Relaxed structures from a DFT study of Cl on P's site in BP (F-43m)

They can include metastable forms and reference structures, such as a clean host or a free molecule. Learned potentials proposed many of the starting structures, and made any amorphous part.

A periodic cell (B27ClP26, charge +2), relaxed in r2SCAN:
54
Lattice="-6.8043 0 6.8043 0 6.8043 6.8043 -6.8043 6.8043 0" pbc="T T T"
B -2.272 0.01 2.262
B -4.533 2.269 2.27
B -2.267 4.539 2.296
B -0.129 2.402 2.393
B -4.418 6.683 2.379
P -3.405 3.398 3.399
P -5.686 5.651 3.417
P -7.957 7.924 3.42
B -2.27 2.287 4.55
B -4.517 4.534 4.548
B -0.013 4.543 4.55
B -6.795 6.813 4.548
B -2.259 6.79 4.549
B -4.539 9.066 4.546
P -5.699 3.418 5.649
P -10.19 7.911 5.649
P -7.938 5.67 5.655
P -3.402 5.675 5.675
P -5.667 7.939 5.672
P -7.932 10.206 5.676
B -4.423 2.383 6.68
B -0.086 6.709 6.703
B -2.264 4.54 6.798
B -6.802 4.553 6.81
B -9.056 6.806 6.809
B -4.535 6.808 6.811
B -6.799 9.071 6.81
B -2.278 9.073 6.809
B -4.533 11.326 6.808
P -7.957 3.424 7.906
P -10.184 5.65 7.906
P -5.67 5.68 7.932
P -7.929 7.938 7.931
P -3.406 7.942 7.932
P -10.191 10.222 7.949
P -5.665 10.2 7.931
P -7.946 12.463 7.949
Cl -12.476 7.919 7.972
B -4.541 4.547 9.067
B -6.802 6.807 9.075
B -9.064 9.064 9.066
B -6.795 11.332 9.068
P -7.93 5.677 10.203
P -5.667 7.94 10.192
P -10.185 7.954 10.22
P -12.453 10.229 10.222
P -7.939 10.208 10.191
P -10.201 12.475 10.192
B -4.534 6.807 11.325
B -6.802 9.071 11.325
B -9.07 11.341 11.334
P -7.947 7.967 12.457
P -10.201 10.208 12.458
P -12.441 12.463 12.455

A periodic cell (B27ClP26), relaxed in r2SCAN:
54
Lattice="-6.8043 0 6.8043 0 6.8043 6.8043 -6.8043 6.8043 0" pbc="T T T"
B -2.273 4.53 2.267
B -0.077 2.33 2.367
B -4.47 6.73 2.367
P -3.41 3.393 3.388
P -5.684 5.657 3.4
P -7.951 7.924 3.4
B -2.268 2.261 4.525
B -4.544 4.535 4.524
B -6.807 6.801 4.538
B -2.277 6.801 4.524
B -4.542 9.064 4.538
P -5.674 3.408 5.646
P -10.199 7.935 5.647
P -7.942 5.666 5.656
P -3.404 5.661 5.662
P -5.675 7.933 5.667
P -7.945 10.205 5.662
B -4.332 2.471 6.63
B -0.218 6.586 6.625
B -6.803 4.531 6.798
B -9.077 6.805 6.797
B -4.538 6.796 6.803
B -6.812 9.069 6.803
B -2.274 9.06 6.797
B -9.076 11.335 6.812
B -4.546 11.333 6.798
P -7.942 3.394 7.908
P -10.213 5.666 7.908
P -5.67 5.664 7.928
P -7.944 7.937 7.928
P -3.405 7.928 7.928
P -10.199 10.212 7.933
P -5.679 10.201 7.928
P -7.956 12.457 7.934
Cl -12.485 7.925 8.061
B -6.808 6.799 9.066
B -9.078 9.071 9.07
B -4.541 9.066 9.065
B -11.34 11.334 9.069
B -6.813 11.335 9.069
B -9.076 13.599 9.071
P -7.94 5.667 10.192
P -10.204 7.942 10.201
P -5.674 7.933 10.198
P -12.469 10.206 10.202
P -7.941 10.2 10.196
P -10.211 12.47 10.196
B -6.805 4.525 11.327
B -6.809 9.065 11.347
B -9.077 11.335 11.335
B -11.344 13.605 11.347
P -7.957 7.932 12.449
P -12.478 12.455 12.449
P -10.212 10.2 12.46

A periodic cell (B27ClP26, charge +1, atomic moments summing to 0.4 μB), relaxed in r2SCAN:
54
Lattice="-6.8043 0 6.8043 0 6.8043 6.8043 -6.8043 6.8043 0" pbc="T T T"
B -2.271 0.004 2.269
B -4.534 2.268 2.271
B -2.265 4.538 2.283
B -0.074 2.341 2.37
B -4.464 6.732 2.369
P -3.403 3.4 3.396
P -5.683 5.657 3.413
P -7.949 7.926 3.414
B -4.535 0.006 4.537
B -6.798 2.266 4.537
B -2.26 2.276 4.535
B -9.07 4.538 4.538
B -4.528 4.543 4.534
B -0.003 4.534 4.535
B -6.798 6.809 4.549
B -2.269 6.799 4.536
B -4.537 9.069 4.548
P -5.678 3.42 5.65
P -10.187 7.931 5.649
P -7.937 5.671 5.664
P -3.401 5.673 5.671
P -5.668 7.94 5.675
P -7.933 10.206 5.67
B -4.338 2.466 6.634
B -0.172 6.629 6.658
B -6.797 4.544 6.808
B -9.065 6.811 6.808
B -4.533 6.806 6.81
B -6.802 9.074 6.811
B -2.271 9.069 6.809
B -9.068 11.343 6.804
B -4.537 11.335 6.808
P -7.939 3.407 7.914
P -10.201 5.668 7.915
P -5.667 5.676 7.934
P -7.933 7.94 7.934
P -3.403 7.939 7.934
P -10.184 10.228 7.944
P -5.668 10.204 7.934
P -7.955 12.457 7.947
Cl -12.486 7.924 8.065
B -4.535 4.543 9.072
B -6.801 6.807 9.075
B -9.065 9.072 9.071
B -6.8 11.335 9.073
P -7.932 5.676 10.2
P -5.667 7.94 10.2
P -10.192 7.954 10.215
P -12.456 10.219 10.215
P -7.937 10.207 10.202
P -10.203 12.475 10.201
P -7.951 7.95 12.455
P -10.202 10.208 12.467
P -12.458 12.461 12.455

A periodic cell (B64ClP63, charge +2), relaxed in r2SCAN:
128
Lattice="-9.0723 0 9.0723 0 9.0723 9.0723 -9.0723 9.0723 0" pbc="T T T"
B -4.54 2.27 2.269
B -6.803 4.533 2.269
B -2.28 4.549 2.28
B -4.526 6.795 2.277
B -0.147 2.41 2.414
B -6.682 8.944 2.389
P -3.409 3.404 3.402
P -5.67 5.666 3.401
P -7.957 7.916 3.423
P -10.235 10.187 3.428
B -6.801 2.271 4.531
B -2.282 2.282 4.548
B -9.068 4.533 4.534
B -4.534 4.541 4.535
B -0.014 4.549 4.547
B -6.794 6.795 4.545
B -2.271 6.805 4.536
B -9.07 9.076 4.549
B -4.528 9.063 4.543
B -6.81 11.336 4.547
P -5.668 3.404 5.661
P -7.943 5.671 5.668
P -3.403 5.673 5.67
P -10.21 7.932 5.674
P -5.67 7.939 5.673
P -12.473 10.199 5.669
P -7.939 10.206 5.682
P -10.208 12.476 5.676
B -4.52 2.283 6.787
B -2.269 4.54 6.801
B -6.789 4.55 6.79
B -9.069 6.806 6.807
B -4.535 6.807 6.801
B -0.012 6.793 6.791
B -11.337 9.075 6.806
B -6.803 9.071 6.807
B -2.278 9.061 6.794
B -9.075 11.343 6.807
B -4.538 11.337 6.806
B -6.808 13.605 6.805
P -7.953 3.426 7.913
P -10.209 5.673 7.934
P -5.668 5.678 7.935
P -12.469 7.933 7.934
P -7.938 7.94 7.94
P -3.407 7.938 7.936
P -14.713 10.188 7.907
P -10.204 10.205 7.94
P -5.673 10.206 7.94
P -12.467 12.477 7.935
P -7.938 12.472 7.94
P -10.208 14.738 7.937
B -6.653 2.413 8.921
B -0.125 8.941 8.947
B -9.066 4.548 9.076
B -4.522 4.551 9.057
B -11.337 6.806 9.075
B -6.801 6.809 9.069
B -2.281 6.793 9.06
B -13.594 9.077 9.074
B -9.07 9.073 9.073
B -4.541 9.07 9.069
B -11.335 11.344 9.068
B -6.806 11.339 9.073
B -2.28 11.334 9.077
B -9.076 13.605 9.069
B -4.538 13.605 9.075
B -6.809 15.863 9.075
P -10.229 3.425 10.188
P -12.476 5.67 10.2
P -7.937 5.684 10.204
P -14.72 7.917 10.185
P -10.204 7.94 10.205
P -5.672 7.94 10.207
Cl -17.014 10.195 10.204
P -12.46 10.207 10.204
P -7.938 10.206 10.207
P -3.416 10.205 10.206
P -14.718 12.5 10.222
P -10.204 12.473 10.208
P -5.673 12.472 10.205
P -12.474 14.743 10.213
P -7.939 14.729 10.205
P -10.232 16.987 10.224
B -6.808 4.55 11.334
B -9.074 6.808 11.341
B -4.54 6.806 11.338
B -11.337 9.071 11.341
B -6.806 9.073 11.338
B -2.284 9.075 11.336
B -13.596 11.336 11.333
B -9.072 11.339 11.339
B -11.339 13.606 11.338
B -9.069 15.863 11.335
P -10.208 5.677 12.474
P -12.47 7.939 12.473
P -7.938 7.94 12.472
P -14.725 10.224 12.49
P -10.205 10.207 12.471
P -5.673 10.205 12.471
P -16.993 12.498 12.495
P -12.47 12.476 12.477
P -7.939 12.472 12.471
P -14.74 14.746 12.478
P -10.209 14.737 12.478
P -12.48 17.005 12.48
B -6.809 6.806 13.605
B -9.075 9.07 13.603
B -4.539 9.076 13.606
B -11.338 11.336 13.607
B -13.609 13.607 13.608
B -11.341 15.875 13.608
P -10.208 7.938 14.736
P -12.475 10.21 14.741
P -7.937 10.206 14.727
P -14.74 12.476 14.746
P -10.207 12.475 14.738
P -17.006 14.742 14.742
P -12.474 14.74 14.743
P -14.739 17.006 14.737
B -6.808 9.077 15.861
B -9.066 11.335 15.864
B -11.339 13.606 15.876
B -13.609 15.876 15.876
P -10.225 10.223 16.99
P -12.478 12.476 17.008
P -14.74 14.737 17.007
P -16.993 16.988 16.985

A periodic cell (B64ClP63), relaxed in r2SCAN:
128
Lattice="-9.0723 0 9.0723 0 9.0723 9.0723 -9.0723 9.0723 0" pbc="T T T"
B -6.809 6.808 -0.001
B -2.269 4.537 2.27
B -4.535 6.803 2.269
B -0.111 2.38 2.41
B -6.706 8.975 2.402
P -3.403 3.399 3.4
P -5.673 5.669 3.4
P -7.946 7.918 3.425
P -10.226 10.197 3.425
B -4.536 0.001 4.534
B -2.275 2.269 4.542
B -9.073 4.538 4.535
B -4.536 4.537 4.532
B -0.002 4.543 4.543
B -11.34 6.803 4.535
B -6.804 6.797 4.542
B -2.269 6.804 4.534
B -9.074 9.07 4.544
B -4.529 9.071 4.543
B -6.803 11.342 4.543
P -5.67 3.402 5.666
P -7.939 5.672 5.667
P -3.402 5.668 5.671
P -10.209 7.934 5.675
P -5.672 7.938 5.673
P -12.472 10.203 5.665
P -7.939 10.206 5.675
P -10.206 12.472 5.672
B -4.525 2.267 6.789
B -6.805 4.548 6.789
B -13.61 6.806 6.803
B -9.073 6.802 6.804
B -4.537 6.806 6.805
B -11.343 9.073 6.804
B -6.805 9.073 6.806
B -9.073 11.341 6.808
B -11.338 13.607 6.806
P -7.939 3.416 7.918
P -10.207 5.667 7.937
P -5.671 5.671 7.939
P -12.477 7.938 7.938
P -7.939 7.935 7.938
P -3.404 7.938 7.94
P -14.729 10.207 7.918
P -10.209 10.205 7.938
P -5.668 10.207 7.937
P -12.474 12.473 7.938
P -7.937 12.475 7.938
P -10.205 14.741 7.939
B -6.603 2.476 8.871
B -0.201 8.877 8.877
B -13.608 4.537 9.071
B -9.069 4.533 9.071
B -11.341 6.805 9.071
B -6.805 6.805 9.073
B -13.613 9.077 9.072
B -9.072 9.072 9.07
B -4.538 9.073 9.073
B -11.34 11.342 9.072
B -6.805 11.34 9.07
B -2.265 11.336 9.071
B -13.594 13.622 9.074
B -9.073 13.607 9.072
B -11.353 15.863 9.075
P -10.207 3.402 10.201
P -12.473 5.669 10.203
P -7.938 5.667 10.205
P -14.741 7.936 10.203
P -10.206 7.938 10.204
P -5.669 7.936 10.206
P -12.474 10.207 10.205
P -7.938 10.205 10.206
P -3.402 10.205 10.206
P -14.721 12.495 10.204
P -10.208 12.475 10.207
P -5.67 12.474 10.203
P -12.476 14.743 10.207
P -7.939 14.741 10.204
P -10.228 16.988 10.204
Cl -17.001 10.184 10.355
B -6.804 4.537 11.338
B -9.071 6.805 11.337
B -11.34 9.074 11.338
B -6.803 9.071 11.339
B -2.27 9.071 11.338
B -13.609 11.341 11.338
B -9.073 11.341 11.339
B -4.537 11.34 11.338
B -11.343 13.61 11.34
B -6.805 13.608 11.338
B -13.608 15.876 11.341
B -9.073 15.876 11.338
P -10.204 5.672 12.472
P -12.473 7.94 12.472
P -7.938 7.938 12.473
P -14.723 10.213 12.498
P -10.207 10.207 12.474
P -5.67 10.205 12.473
P -17.002 12.493 12.497
P -12.475 12.474 12.473
P -7.94 12.474 12.473
P -14.741 14.741 12.474
P -10.207 14.741 12.473
P -12.475 17.009 12.475
B -6.804 6.804 13.606
B -9.072 9.074 13.605
B -11.342 11.342 13.607
B -6.805 11.342 13.605
B -13.607 13.609 13.609
P -10.205 7.938 14.737
P -12.476 10.207 14.739
P -7.938 10.206 14.739
P -14.739 12.476 14.746
P -10.205 12.473 14.741
P -17.008 14.74 14.737
P -12.475 14.743 14.742
P -14.743 17.011 14.741
B -9.071 6.793 15.862
B -11.352 9.072 15.862
B -6.806 9.074 15.874
B -13.606 11.342 15.876
B -9.071 11.34 15.874
B -15.877 13.611 15.876
B -11.34 13.608 15.874
P -10.22 10.207 16.991
P -12.471 12.474 17.01
P -14.742 14.744 17.01
P -17.012 16.996 16.991

A periodic cell (B64ClP63, charge +1, atomic moments summing to 0.4 μB), relaxed in r2SCAN:
128
Lattice="-9.0723 0 9.0723 0 9.0723 9.0723 -9.0723 9.0723 0" pbc="T T T"
B -4.539 2.268 2.27
B -6.805 4.534 2.27
B -2.273 4.542 2.275
B -4.534 6.802 2.273
B -0.127 2.358 2.398
B -6.734 8.957 2.38
P -3.406 3.402 3.402
P -5.672 5.669 3.402
P -7.955 7.905 3.436
P -10.242 10.193 3.438
B -4.539 0.001 4.536
B -4.538 4.537 4.535
B -0.007 4.542 4.54
B -6.804 6.793 4.547
B -4.535 9.068 4.536
B -6.81 11.336 4.543
B -2.283 2.272 4.55
B -9.076 9.071 4.551
P -5.671 3.402 5.665
P -7.941 5.672 5.666
P -3.403 5.673 5.666
P -10.212 7.932 5.679
P -5.671 7.938 5.67
P -12.473 10.204 5.669
P -7.94 10.205 5.679
P -10.209 12.475 5.673
B -6.8 0.011 6.802
B -9.061 2.27 6.805
B -4.516 2.27 6.784
B -11.339 4.534 6.807
B -2.27 4.539 6.803
B -6.803 4.558 6.784
B -13.609 6.803 6.806
B -9.071 6.802 6.806
B -4.537 6.806 6.803
B -0.006 6.801 6.8
B -11.341 9.073 6.806
B -6.805 9.069 6.806
B -2.269 9.067 6.802
B -9.076 11.341 6.806
B -4.537 11.337 6.806
B -6.806 13.605 6.805
P -7.928 3.428 7.913
P -10.205 5.667 7.939
P -5.669 5.676 7.938
P -12.476 7.936 7.939
P -7.939 7.937 7.939
P -3.403 7.938 7.939
P -14.718 10.217 7.914
P -10.207 10.205 7.94
P -5.672 10.204 7.938
P -12.469 12.475 7.938
P -7.939 12.471 7.939
P -10.208 14.741 7.939
B -6.574 2.499 8.842
B -0.118 8.947 8.991
B -9.059 4.539 9.072
B -4.516 4.557 9.071
B -11.339 6.804 9.072
B -6.803 6.808 9.071
B -2.281 6.793 9.071
B -13.606 9.083 9.069
B -9.072 9.072 9.073
B -4.538 9.071 9.072
B -11.339 11.34 9.072
B -6.805 11.339 9.072
B -2.273 11.335 9.079
B -9.074 13.606 9.071
B -4.537 13.605 9.074
B -6.808 15.868 9.076
P -10.214 3.412 10.191
P -12.476 5.67 10.201
P -7.936 5.675 10.207
P -14.735 7.931 10.189
P -10.206 7.938 10.207
P -5.671 7.938 10.207
P -12.472 10.206 10.207
P -7.94 10.206 10.207
P -3.41 10.205 10.208
P -14.718 12.5 10.197
P -10.207 12.472 10.206
P -5.672 12.473 10.207
P -12.47 14.743 10.208
P -7.941 14.735 10.208
P -10.241 16.977 10.222
Cl -17.112 10.094 10.326
B -6.801 4.54 11.33
B -9.072 6.806 11.34
B -4.537 6.803 11.338
B -11.34 9.072 11.34
B -6.806 9.072 11.339
B -2.282 9.072 11.344
B -13.607 11.343 11.33
B -9.074 11.34 11.341
B -11.341 13.605 11.34
B -9.075 15.862 11.343
P -10.206 5.674 12.473
P -12.474 7.94 12.472
P -7.938 7.938 12.475
P -14.738 10.222 12.478
P -10.207 10.205 12.475
P -5.673 10.204 12.473
P -16.994 12.486 12.484
P -12.476 12.472 12.476
P -7.94 12.472 12.474
P -14.74 14.741 12.476
P -10.212 14.733 12.48
P -12.482 17.004 12.48
B -11.34 6.807 13.607
B -6.804 6.804 13.607
B -9.071 9.073 13.608
B -11.339 11.339 13.609
B -6.804 11.34 13.605
B -13.609 13.606 13.61
B -9.072 13.604 13.61
B -11.343 15.873 13.612
P -10.205 7.94 14.741
P -12.475 10.207 14.742
P -7.938 10.207 14.74
P -14.741 12.473 14.744
P -10.206 12.472 14.747
P -17.007 14.742 14.744
P -12.475 14.739 14.746
P -14.741 17.009 14.745
P -10.21 10.22 17.007
P -12.475 12.472 17.011
P -14.742 14.738 17.01
P -16.993 17.002 17.001

A periodic cell (B27ClP26, charge +1, atomic moments summing to 0.4 μB), relaxed in r2SCAN:
54
Lattice="-6.8043 0 6.8043 0 6.8043 6.8043 -6.8043 6.8043 0" pbc="T T T"
B -2.273 0.004 2.27
B -4.533 2.269 2.271
B -6.799 4.527 2.272
B -2.267 4.538 2.283
B -0.102 2.347 2.37
B -4.466 6.704 2.363
P -3.402 3.401 3.399
P -5.678 5.65 3.419
P -7.957 7.929 3.419
B -4.535 0.011 4.539
B -6.793 2.267 4.541
B -9.069 4.534 4.535
B -4.534 4.545 4.532
B -0.005 4.537 4.537
B -6.797 6.809 4.546
B -2.267 6.796 4.537
B -9.062 9.075 4.534
B -4.54 9.065 4.54
P -10.186 7.944 5.649
P -5.664 3.422 5.65
P -7.938 5.671 5.663
P -3.401 5.673 5.67
P -5.667 7.939 5.673
P -7.934 10.208 5.67
B -4.307 2.5 6.598
B -0.121 6.674 6.722
B -6.793 4.542 6.801
B -9.066 6.816 6.803
B -4.533 6.805 6.809
B -6.802 9.073 6.807
B -2.273 9.068 6.808
B -4.537 11.328 6.808
B -9.061 11.351 6.808
P -7.94 3.411 7.909
P -10.196 5.665 7.909
P -5.666 5.673 7.934
P -7.934 7.942 7.935
P -3.404 7.939 7.936
P -10.182 10.232 7.929
P -5.67 10.2 7.936
P -7.955 12.455 7.951
Cl -12.565 7.833 8.052
B -4.53 4.541 9.065
B -6.799 6.807 9.072
B -9.071 9.074 9.065
P -7.932 5.676 10.199
P -5.668 7.941 10.201
P -10.199 7.952 10.203
P -12.454 10.215 10.203
P -7.937 10.201 10.203
P -10.205 12.475 10.204
P -7.944 7.952 12.462
P -10.203 10.205 12.463
P -12.455 12.464 12.461

A periodic cell (B27ClP26, charge +2), relaxed in HSE06:
54
Lattice="-6.8043 0 6.8043 0 6.8043 6.8043 -6.8043 6.8043 0" pbc="T T T"
B -2.272 0.01 2.262
B -4.533 2.269 2.27
B -2.267 4.539 2.296
B -0.129 2.402 2.393
B -4.418 6.683 2.379
P -3.405 3.398 3.399
P -5.686 5.651 3.417
P -7.957 7.924 3.42
B -2.27 2.287 4.55
B -4.517 4.534 4.548
B -0.013 4.543 4.55
B -6.795 6.813 4.548
B -2.259 6.79 4.549
B -4.539 9.066 4.546
P -5.699 3.418 5.649
P -10.19 7.911 5.649
P -7.938 5.67 5.655
P -3.402 5.675 5.675
P -5.667 7.939 5.672
P -7.932 10.206 5.676
B -4.423 2.383 6.68
B -0.086 6.709 6.703
B -2.264 4.54 6.798
B -6.802 4.553 6.81
B -9.056 6.806 6.809
B -4.535 6.808 6.811
B -6.799 9.071 6.81
B -2.278 9.073 6.809
B -4.533 11.326 6.808
P -7.957 3.424 7.906
P -10.184 5.65 7.906
P -5.67 5.68 7.932
P -7.929 7.938 7.931
P -3.406 7.942 7.932
P -10.191 10.222 7.949
P -5.665 10.2 7.931
P -7.946 12.463 7.949
Cl -12.476 7.919 7.972
B -4.541 4.547 9.067
B -6.802 6.807 9.075
B -9.064 9.064 9.066
B -6.795 11.332 9.068
P -7.93 5.677 10.203
P -5.667 7.94 10.192
P -10.185 7.954 10.22
P -12.453 10.229 10.222
P -7.939 10.208 10.191
P -10.201 12.475 10.192
B -4.534 6.807 11.325
B -6.802 9.071 11.325
B -9.07 11.341 11.334
P -7.947 7.967 12.457
P -10.201 10.208 12.458
P -12.441 12.463 12.455

A periodic cell (B27ClP26, charge +1, net moment 1 μB), relaxed in HSE06:
54
Lattice="-6.8043 0 6.8043 0 6.8043 6.8043 -6.8043 6.8043 0" pbc="T T T"
B -2.271 0.004 2.269
B -4.534 2.268 2.271
B -2.265 4.538 2.283
B -0.074 2.341 2.37
B -4.464 6.732 2.369
P -3.403 3.4 3.396
P -5.683 5.657 3.413
P -7.949 7.926 3.414
B -4.535 0.006 4.537
B -6.798 2.266 4.537
B -2.26 2.276 4.535
B -9.07 4.538 4.538
B -4.528 4.543 4.534
B -0.003 4.534 4.535
B -6.798 6.809 4.549
B -2.269 6.799 4.536
B -4.537 9.069 4.548
P -5.678 3.42 5.65
P -10.187 7.931 5.649
P -7.937 5.671 5.664
P -3.401 5.673 5.671
P -5.668 7.94 5.675
P -7.933 10.206 5.67
B -4.338 2.466 6.634
B -0.172 6.629 6.658
B -6.797 4.544 6.808
B -9.065 6.811 6.808
B -4.533 6.806 6.81
B -6.802 9.074 6.811
B -2.271 9.069 6.809
B -9.068 11.343 6.804
B -4.537 11.335 6.808
P -7.939 3.407 7.914
P -10.201 5.668 7.915
P -5.667 5.676 7.934
P -7.933 7.94 7.934
P -3.403 7.939 7.934
P -10.184 10.228 7.944
P -5.668 10.204 7.934
P -7.955 12.457 7.947
Cl -12.486 7.924 8.065
B -4.535 4.543 9.072
B -6.801 6.807 9.075
B -9.065 9.072 9.071
B -6.8 11.335 9.073
P -7.932 5.676 10.2
P -5.667 7.94 10.2
P -10.192 7.954 10.215
P -12.456 10.219 10.215
P -7.937 10.207 10.202
P -10.203 12.475 10.201
P -7.951 7.95 12.455
P -10.202 10.208 12.467
P -12.458 12.461 12.455

A periodic cell (B27ClP26), relaxed in HSE06:
54
Lattice="-6.8043 0 6.8043 0 6.8043 6.8043 -6.8043 6.8043 0" pbc="T T T"
B -2.273 4.53 2.265
B -0.075 2.329 2.368
B -4.471 6.732 2.368
P -3.409 3.394 3.387
P -5.685 5.656 3.4
P -7.952 7.922 3.4
B -2.267 2.26 4.523
B -4.544 4.536 4.522
B -0.002 4.524 4.522
B -11.347 6.801 4.545
B -6.808 6.8 4.539
B -2.279 6.8 4.523
B -4.542 9.065 4.539
P -5.669 3.408 5.647
P -10.198 7.939 5.646
P -7.944 5.664 5.659
P -3.405 5.661 5.661
P -5.675 7.932 5.666
P -7.945 10.204 5.661
B -4.325 2.476 6.628
B -0.22 6.585 6.629
B -6.8 4.53 6.798
B -9.077 6.808 6.799
B -4.538 6.795 6.801
B -6.811 9.069 6.801
B -2.272 9.057 6.798
B -9.077 11.335 6.809
B -4.55 11.334 6.798
P -7.941 3.394 7.909
P -10.213 5.667 7.908
P -5.669 5.665 7.928
P -7.942 7.938 7.928
P -3.408 7.927 7.928
P -10.197 10.213 7.929
P -5.681 10.2 7.928
P -7.957 12.456 7.93
Cl -12.48 7.931 8.076
B -6.808 6.798 9.065
B -2.273 6.794 9.068
B -9.078 9.071 9.067
B -4.542 9.066 9.066
B -11.339 11.334 9.066
B -6.814 11.335 9.067
P -7.941 5.667 10.192
P -10.203 7.943 10.204
P -5.675 7.932 10.197
P -12.469 10.209 10.203
P -7.941 10.198 10.197
P -10.214 12.471 10.197
B -6.807 9.064 11.349
B -9.077 11.335 11.333
P -7.956 7.926 12.45
P -10.21 10.201 12.463
P -12.486 12.456 12.451

A periodic cell (B27ClP26, charge +2), relaxed in DD-RSH-CAM:
54
Lattice="-6.8043 0 6.8043 0 6.8043 6.8043 -6.8043 6.8043 0" pbc="T T T"
B -2.272 0.01 2.262
B -4.533 2.269 2.27
B -2.267 4.539 2.296
B -0.129 2.402 2.393
B -4.418 6.683 2.379
P -3.405 3.398 3.399
P -5.686 5.651 3.417
P -7.957 7.924 3.42
B -2.27 2.287 4.55
B -4.517 4.534 4.548
B -0.013 4.543 4.55
B -6.795 6.813 4.548
B -2.259 6.79 4.549
B -4.539 9.066 4.546
P -5.699 3.418 5.649
P -10.19 7.911 5.649
P -7.938 5.67 5.655
P -3.402 5.675 5.675
P -5.667 7.939 5.672
P -7.932 10.206 5.676
B -4.423 2.383 6.68
B -0.086 6.709 6.703
B -2.264 4.54 6.798
B -6.802 4.553 6.81
B -9.056 6.806 6.809
B -4.535 6.808 6.811
B -6.799 9.071 6.81
B -2.278 9.073 6.809
B -4.533 11.326 6.808
P -7.957 3.424 7.906
P -10.184 5.65 7.906
P -5.67 5.68 7.932
P -7.929 7.938 7.931
P -3.406 7.942 7.932
P -10.191 10.222 7.949
P -5.665 10.2 7.931
P -7.946 12.463 7.949
Cl -12.476 7.919 7.972
B -4.541 4.547 9.067
B -6.802 6.807 9.075
B -9.064 9.064 9.066
B -6.795 11.332 9.068
P -7.93 5.677 10.203
P -5.667 7.94 10.192
P -10.185 7.954 10.22
P -12.453 10.229 10.222
P -7.939 10.208 10.191
P -10.201 12.475 10.192
B -4.534 6.807 11.325
B -6.802 9.071 11.325
B -9.07 11.341 11.334
P -7.947 7.967 12.457
P -10.201 10.208 12.458
P -12.441 12.463 12.455

A periodic cell (B27ClP26, charge +1, net moment 1 μB), relaxed in DD-RSH-CAM:
54
Lattice="-6.8043 0 6.8043 0 6.8043 6.8043 -6.8043 6.8043 0" pbc="T T T"
B -2.271 0.004 2.269
B -4.534 2.268 2.271
B -2.265 4.538 2.283
B -0.074 2.341 2.37
B -4.464 6.732 2.369
P -3.403 3.4 3.396
P -5.683 5.657 3.413
P -7.949 7.926 3.414
B -4.535 0.006 4.537
B -6.798 2.266 4.537
B -2.26 2.276 4.535
B -9.07 4.538 4.538
B -4.528 4.543 4.534
B -0.003 4.534 4.535
B -6.798 6.809 4.549
B -2.269 6.799 4.536
B -4.537 9.069 4.548
P -5.678 3.42 5.65
P -10.187 7.931 5.649
P -7.937 5.671 5.664
P -3.401 5.673 5.671
P -5.668 7.94 5.675
P -7.933 10.206 5.67
B -4.338 2.466 6.634
B -0.172 6.629 6.658
B -6.797 4.544 6.808
B -9.065 6.811 6.808
B -4.533 6.806 6.81
B -6.802 9.074 6.811
B -2.271 9.069 6.809
B -9.068 11.343 6.804
B -4.537 11.335 6.808
P -7.939 3.407 7.914
P -10.201 5.668 7.915
P -5.667 5.676 7.934
P -7.933 7.94 7.934
P -3.403 7.939 7.934
P -10.184 10.228 7.944
P -5.668 10.204 7.934
P -7.955 12.457 7.947
Cl -12.486 7.924 8.065
B -4.535 4.543 9.072
B -6.801 6.807 9.075
B -9.065 9.072 9.071
B -6.8 11.335 9.073
P -7.932 5.676 10.2
P -5.667 7.94 10.2
P -10.192 7.954 10.215
P -12.456 10.219 10.215
P -7.937 10.207 10.202
P -10.203 12.475 10.201
P -7.951 7.95 12.455
P -10.202 10.208 12.467
P -12.458 12.461 12.455

A periodic cell (B27ClP26), relaxed in DD-RSH-CAM:
54
Lattice="-6.8043 0 6.8043 0 6.8043 6.8043 -6.8043 6.8043 0" pbc="T T T"
B -2.273 4.53 2.267
B -0.077 2.33 2.367
B -4.47 6.73 2.367
P -3.41 3.393 3.388
P -5.684 5.657 3.4
P -7.951 7.924 3.4
B -2.268 2.261 4.525
B -4.544 4.535 4.524
B -6.807 6.801 4.538
B -2.277 6.801 4.524
B -4.542 9.064 4.538
P -5.674 3.408 5.646
P -10.199 7.935 5.647
P -7.942 5.666 5.656
P -3.404 5.661 5.662
P -5.675 7.933 5.667
P -7.945 10.205 5.662
B -4.332 2.471 6.63
B -0.218 6.586 6.625
B -6.803 4.531 6.798
B -9.077 6.805 6.797
B -4.538 6.796 6.803
B -6.812 9.069 6.803
B -2.274 9.06 6.797
B -9.076 11.335 6.812
B -4.546 11.333 6.798
P -7.942 3.394 7.908
P -10.213 5.666 7.908
P -5.67 5.664 7.928
P -7.944 7.937 7.928
P -3.405 7.928 7.928
P -10.199 10.212 7.933
P -5.679 10.201 7.928
P -7.956 12.457 7.934
Cl -12.485 7.925 8.061
B -6.808 6.799 9.066
B -9.078 9.071 9.07
B -4.541 9.066 9.065
B -11.34 11.334 9.069
B -6.813 11.335 9.069
B -9.076 13.599 9.071
P -7.94 5.667 10.192
P -10.204 7.942 10.201
P -5.674 7.933 10.198
P -12.469 10.206 10.202
P -7.941 10.2 10.196
P -10.211 12.47 10.196
B -6.805 4.525 11.327
B -6.809 9.065 11.347
B -9.077 11.335 11.335
B -11.344 13.605 11.347
P -7.957 7.932 12.449
P -12.478 12.455 12.449
P -10.212 10.2 12.46
